Relaxed structures: HfInN2

In HfInN2, a fraction x of the Hf atoms was replaced by Zr. Every composition used one cell of 16 atoms with 4 of these sites, and the atoms and the lattice relaxed.

HfInN2 (P4/nmm), relaxed in r2SCAN:
{"group": "P4/nmm", "origin": 2, "cell": {"a": 3.207, "c": 9.475}, "sites": [["Hf", "2c", 0.25, 0.25, 0.615], ["In", "2c", 0.25, 0.25, 0.1237], ["N", "2c", 0.25, 0.25, 0.3717], ["N", "2c", 0.25, 0.25, 0.8698]]}

HfInN2 (P4/nmm), relaxed in PBEsol:
{"group": "P4/nmm", "origin": 2, "cell": {"a": 3.198, "c": 9.452}, "sites": [["Hf", "2c", 0.25, 0.25, 0.616], ["In", "2c", 0.25, 0.25, 0.124], ["N", "2c", 0.25, 0.25, 0.375], ["N", "2c", 0.25, 0.25, 0.8677]]}

Hf3ZrIn4N8 (I4mm), relaxed in r2SCAN:
{"group": "I4mm", "cell": {"a": 4.545, "c": 18.956}, "sites": [["Hf", "2a", 0, 0, 0.7543], ["Hf", "4b", 0, 0.5, 0.3704], ["In", "2a", 0, 0, 0.0009], ["In", "2a", 0, 0, 0.5009], ["In", "4b", 0, 0.5, 0.1244], ["N", "2a", 0, 0, 0.1249], ["N", "2a", 0, 0, 0.3784], ["N", "2a", 0, 0, 0.6281], ["N", "2a", 0, 0, 0.8758], ["N", "4b", 0, 0.5, 0.2487], ["N", "4b", 0, 0.5, 0.4971], ["Zr", "2a", 0, 0, 0.2554]]}

Hf3ZrIn4N8 (I4mm), relaxed in PBEsol:
{"group": "I4mm", "cell": {"a": 4.531, "c": 18.902}, "sites": [["Hf", "2a", 0, 0, 0.7539], ["Hf", "4b", 0, 0.5, 0.3707], ["In", "2a", 0, 0, 0.0008], ["In", "2a", 0, 0, 0.5007], ["In", "4b", 0, 0.5, 0.1247], ["N", "2a", 0, 0, 0.1257], ["N", "2a", 0, 0, 0.3769], ["N", "2a", 0, 0, 0.629], ["N", "2a", 0, 0, 0.8743], ["N", "4b", 0, 0.5, 0.2502], ["N", "4b", 0, 0.5, 0.4962], ["Zr", "2a", 0, 0, 0.2551]]}

HfZrIn2N4 (Imma), relaxed in PBEsol:
{"group": "Imma", "cell": {"a": 4.539, "b": 4.539, "c": 18.89}, "sites": [["Hf", "4e", 0, 0.25, 0.1912], ["In", "4e", 0, 0.25, 0.4382], ["In", "4e", 0, 0.25, 0.938], ["N", "4e", 0, 0.25, 0.0665], ["N", "4e", 0, 0.25, 0.3117], ["N", "4e", 0, 0.25, 0.5634], ["N", "4e", 0, 0.25, 0.8143], ["Zr", "4e", 0, 0.25, 0.6925]]}

HfZr3In4N8 (I4mm), relaxed in PBEsol:
{"group": "I4mm", "cell": {"a": 4.547, "c": 18.882}, "sites": [["Hf", "2a", 0, 0, 0.3715], ["In", "2a", 0, 0, 0.1244], ["In", "2a", 0, 0, 0.6245], ["In", "4b", 0, 0.5, 0.0009], ["N", "2a", 0, 0, 0.2509], ["N", "2a", 0, 0, 0.4959], ["N", "2a", 0, 0, 0.7483], ["N", "2a", 0, 0, 0.9989], ["N", "4b", 0, 0.5, 0.1262], ["N", "4b", 0, 0.5, 0.3762], ["Zr", "2a", 0, 0, 0.8703], ["Zr", "4b", 0, 0.5, 0.2544]]}

ZrInN2 (P4/nmm), relaxed in r2SCAN:
{"group": "P4/nmm", "origin": 2, "cell": {"a": 3.233, "c": 9.487}, "sites": [["In", "2c", 0.25, 0.25, 0.1228], ["N", "2c", 0.25, 0.25, 0.3706], ["N", "2c", 0.25, 0.25, 0.8732], ["Zr", "2c", 0.25, 0.25, 0.6166]]}

ZrInN2 (P4/nmm), relaxed in PBEsol:
{"group": "P4/nmm", "origin": 2, "cell": {"a": 3.22, "c": 9.441}, "sites": [["In", "2c", 0.25, 0.25, 0.1233], ["N", "2c", 0.25, 0.25, 0.3729], ["N", "2c", 0.25, 0.25, 0.8721], ["Zr", "2c", 0.25, 0.25, 0.6168]]}
